Relaxed structures: Sc3AlN4

Biaxial strain was applied to Sc3AlN4 in the (100) plane. Positive strain is tensile. Indices refer to the conventional cell of the ordered crystal (Pmmm). On the cubic axes of the simpler crystal in which Al and Sc aren't told apart, (100) is of the type {110}. The atoms and the rest of the lattice relaxed, so that the only stress is the imposed one.

Sc3AlN4 (Pmmm), relaxed in AM05 (VASP):
{"group": "Pmmm", "cell": {"a": 3.091, "b": 4.422, "c": 6.171}, "sites": [["Al", "1h", 0.5, 0.5, 0.5], ["N", "1b", 0.5, 0, 0], ["N", "1d", 0.5, 0, 0.5], ["N", "2r", 0, 0.5, 0.2653], ["Sc", "1f", 0.5, 0.5, 0], ["Sc", "2q", 0, 0, 0.2553]]}

Sc3AlN4 (Pmmm), relaxed in LDA (CP2K):
{"group": "Pmmm", "cell": {"a": 3.063, "b": 4.383, "c": 6.113}, "sites": [["Al", "1h", 0.5, 0.5, 0.5], ["N", "1b", 0.5, 0, 0], ["N", "1d", 0.5, 0, 0.5], ["N", "2r", 0, 0.5, 0.2649], ["Sc", "1f", 0.5, 0.5, 0], ["Sc", "2q", 0, 0, 0.2553]]}

Sc3AlN4 (Pmmm), -0.75% biaxial strain in the (100) plane, relaxed in r2SCAN (VASP):
{"group": "Pmmm", "cell": {"a": 3.117, "b": 4.418, "c": 6.166}, "sites": [["Al", "1h", 0.5, 0.5, 0.5], ["N", "1b", 0.5, 0, 0], ["N", "1d", 0.5, 0, 0.5], ["N", "2r", 0, 0.5, 0.2667], ["Sc", "1f", 0.5, 0.5, 0], ["Sc", "2q", 0, 0, 0.2558]]}

Sc3AlN4 (Pmmm), -0.75% biaxial strain in the (100) plane, relaxed in PBEsol (Quantum ESPRESSO):
{"group": "Pmmm", "cell": {"a": 3.099, "b": 4.384, "c": 6.118}, "sites": [["Al", "1h", 0.5, 0.5, 0.5], ["N", "1b", 0.5, 0, 0], ["N", "1d", 0.5, 0, 0.5], ["N", "2r", 0, 0.5, 0.2645], ["Sc", "1f", 0.5, 0.5, 0], ["Sc", "2q", 0, 0, 0.2551]]}

Sc3AlN4 (Pmmm), +0.75% biaxial strain in the (100) plane, relaxed in r2SCAN (VASP):
{"group": "Pmmm", "cell": {"a": 3.098, "b": 4.485, "c": 6.259}, "sites": [["Al", "1h", 0.5, 0.5, 0.5], ["N", "1b", 0.5, 0, 0], ["N", "1d", 0.5, 0, 0.5], ["N", "2r", 0, 0.5, 0.2673], ["Sc", "1f", 0.5, 0.5, 0], ["Sc", "2q", 0, 0, 0.2562]]}

Sc3AlN4 (Pmmm), +0.75% biaxial strain in the (100) plane, relaxed in PBEsol (Quantum ESPRESSO):
{"group": "Pmmm", "cell": {"a": 3.078, "b": 4.45, "c": 6.21}, "sites": [["Al", "1h", 0.5, 0.5, 0.5], ["N", "1b", 0.5, 0, 0], ["N", "1d", 0.5, 0, 0.5], ["N", "2r", 0, 0.5, 0.265], ["Sc", "1f", 0.5, 0.5, 0], ["Sc", "2q", 0, 0, 0.2554]]}

Sc3AlN4 (Pmmm), +1.5% biaxial strain in the (100) plane, relaxed in r2SCAN (VASP):
{"group": "Pmmm", "cell": {"a": 3.089, "b": 4.518, "c": 6.305}, "sites": [["Al", "1h", 0.5, 0.5, 0.5], ["N", "1b", 0.5, 0, 0], ["N", "1d", 0.5, 0, 0.5], ["N", "2r", 0, 0.5, 0.2676], ["Sc", "1f", 0.5, 0.5, 0], ["Sc", "2q", 0, 0, 0.2563]]}

Sc3AlN4 (Pmmm), +1.5% biaxial strain in the (100) plane, relaxed in PBEsol (Quantum ESPRESSO):
{"group": "Pmmm", "cell": {"a": 3.069, "b": 4.484, "c": 6.257}, "sites": [["Al", "1h", 0.5, 0.5, 0.5], ["N", "1b", 0.5, 0, 0], ["N", "1d", 0.5, 0, 0.5], ["N", "2r", 0, 0.5, 0.2652], ["Sc", "1f", 0.5, 0.5, 0], ["Sc", "2q", 0, 0, 0.2555]]}

Sc3AlN4 (Pmmm), +1.5% biaxial strain in the (100) plane, relaxed in AM05 (VASP):
{"group": "Pmmm", "cell": {"a": 3.072, "b": 4.488, "c": 6.263}, "sites": [["Al", "1h", 0.5, 0.5, 0.5], ["N", "1b", 0.5, 0, 0], ["N", "1d", 0.5, 0, 0.5], ["N", "2r", 0, 0.5, 0.2658], ["Sc", "1f", 0.5, 0.5, 0], ["Sc", "2q", 0, 0, 0.2557]]}

Sc3AlN4 (Pmmm), +1.5% biaxial strain in the (100) plane, relaxed in LDA (CP2K):
{"group": "Pmmm", "cell": {"a": 3.044, "b": 4.448, "c": 6.205}, "sites": [["Al", "1h", 0.5, 0.5, 0.5], ["N", "1b", 0.5, 0, 0], ["N", "1d", 0.5, 0, 0.5], ["N", "2r", 0, 0.5, 0.2653], ["Sc", "1f", 0.5, 0.5, 0], ["Sc", "2q", 0, 0, 0.2555]]}

Sc3AlN4 (Pmmm), +1.5% biaxial strain in the (100) plane, other dimensions held, relaxed in r2SCAN (VASP):
{"group": "Pmmm", "cell": {"a": 3.107, "b": 4.518, "c": 6.305}, "sites": [["Al", "1h", 0.5, 0.5, 0.5], ["N", "1b", 0.5, 0, 0], ["N", "1d", 0.5, 0, 0.5], ["N", "2r", 0, 0.5, 0.2673], ["Sc", "1f", 0.5, 0.5, 0], ["Sc", "2q", 0, 0, 0.2563]]}

Sc3AlN4 (Pmmm), +1.5% biaxial strain in the (100) plane, other dimensions held, relaxed in PBEsol (Quantum ESPRESSO):
{"group": "Pmmm", "cell": {"a": 3.088, "b": 4.484, "c": 6.257}, "sites": [["Al", "1h", 0.5, 0.5, 0.5], ["N", "1b", 0.5, 0, 0], ["N", "1d", 0.5, 0, 0.5], ["N", "2r", 0, 0.5, 0.265], ["Sc", "1f", 0.5, 0.5, 0], ["Sc", "2q", 0, 0, 0.2555]]}
